Computed properties of GeBiInTe4 (I-4m2)

This crystal was modelled from GeBiSbTe4 (I-4m2; itself made from GeSb2Te4 by substitution) by replacing Sb by In.

How was it computed?
We optimised the atoms and lattice with plane-wave PBE in VASP, keeping the symmetry. For comparison we relaxed it with the machine-learned potential PET-OMat-S.

Computing times, on virtual CPUs of a shared server
Method | k-points | One run
PBE (VASP) | 8×8×8 | 4.9 min on 2 CPUs
r2SCAN (VASP) | 8×8×8 | 12 min on 2 CPUs
PET-OMat-S | n/a | under 1 s on 1 CPU
One run is the wall time to compute the 7-atom cell from scratch, at fixed geometry with those k-points, plus any analysis of its bands, orbitals and charges, which differs between methods.

A machine-learned potential finds that this structure, once disturbed, distorts and gains at least 41 meV per atom. The density of states is a broadened average over interpolated bands, and can be 20% or more from the value at the Fermi level itself. The orbitals' densities at the program's own Fermi level add up to more than the PBE density of states. Two such values in three are over 10% too low, and some by half.

What does the calculation predict?
Method | Formation energy (eV/atom) | Volume per atom (Å³) | Density of states at E_F (states/eV per atom)
PBE | −0.077 | 33.13 | 0.29
PET-OMat-S | −0.072 | 33.19 | n/a

It has no band gap in PBE, and the states at the Fermi level are mainly Te p. With 11×11×11 k-points in place of 8×8×8, PBE gives a density of states at E_F of 0.32 states/eV per atom.

What is known of its stability?
At 0 K, PET-OMat-S finds it unstable, with imaginary vibration at the zone centre (down to 103i cm⁻¹).

Where are the atoms?
{"space_group": "I-4m2 (No. 119)", "abc_angstrom": [6.199, 6.199, 12.07], "angles": [90, 90, 90], "sites": [["Ge", "2a", 0, 0, 0], ["In", "2d", 0.5, 0, 0.25], ["Te", "4f", 0.5, 0, 0.006], ["Te", "4e", 0, 0, 0.2414], ["Bi", "2b", 0, 0, 0.5]]}